Computed properties of TiPtCu2 (P4/mmm)

This crystal was modelled from TiPtNi2 (P4/mmm) by replacing Ni by Cu.

Method
We optimised the atoms and lattice with plane-wave r2SCAN in our DFT code, keeping the symmetry. For comparison we relaxed it with the hybrid HSE06 (our DFT code).

Computing times, on virtual CPUs of a shared AMD EPYC server
Method | k-points | One run
r2SCAN (our DFT code) | 10×10×10 | 38 s on 1 CPU
LAK (VASP) | 10×10×10 | not given
HSE06 (our DFT code) | 8×8×8 | 38 s on 4 CPUs
One run is the wall time to compute the 4-atom cell from scratch, at fixed geometry with those k-points, plus any analysis of its bands, orbitals and charges, which differs between methods.

The plasma energy is the unscreened one, from the bands' slopes on the Fermi surface, which was sampled on a fine grid of its own, and not on the k-mesh. It is not the plasmon's energy, which is shifted by transitions between bands. Among metals that have been measured, Drude fits to optical data mostly come within 10% of such values for simple and noble metals. They are up to about 40% lower for transition metals and their compounds, and lower still for strongly correlated ones. The mean over directions is a root mean square. Spin-orbit coupling can matter with Pt: in tests on metals with 5d elements, it lowered the plasma energy by 5% typically and 17% at most. The product ρλ of resistivity and mean free path follows from the Fermi surface alone, which was sampled on a fine grid of its own, and not on the k-mesh. It assumes one mean free path λ for all electrons, and gives neither ρ nor λ by itself. The smaller it is, the less resistivity a thin film's or wire's surfaces add. As a guide to real films it is rough: among metals that have been measured, fits to resistivity against thickness match it for some, and are larger for most, at times tenfold. The mean over directions is a harmonic one. Spin-orbit coupling can matter with Pt: in tests on W and Pt, it raised ρλ by 10 to 25%. HSE06 tends to make a metal's bands too wide and its moments too large, so a GGA is often nearer to measurement.

Structure
data_TiPtCu2
_symmetry_space_group_name_H-M 'P4/mmm'
_symmetry_Int_Tables_number 123
_cell_length_a 3.701
_cell_length_b 3.701
_cell_length_c 3.993
_cell_angle_alpha 90
_cell_angle_beta 90
_cell_angle_gamma 90
loop_
_atom_site_label
_atom_site_fract_x
_atom_site_fract_y
_atom_site_fract_z
Ti1 0 0 0
Cu1 0 0.5 0.5
Pt1 0.5 0.5 0

Stability
At 0 K, PBEsol in our DFT code finds an imaginary vibration in a supercell of 256 atoms, which may only come from too few k-points.

Properties
Property | r2SCAN | HSE06
Formation energy (eV/atom) | −0.315 | −0.293
Volume per atom (Å³) | 13.67 | 13.88
Drude plasma energy (mean over directions), in eV | 4.72 | n/a
Resistivity times mean free path, ρλ (mean over directions), in 10⁻¹⁶ Ω m² | 7.42 | n/a

It has no band gap in r2SCAN. It has none in HSE06 either.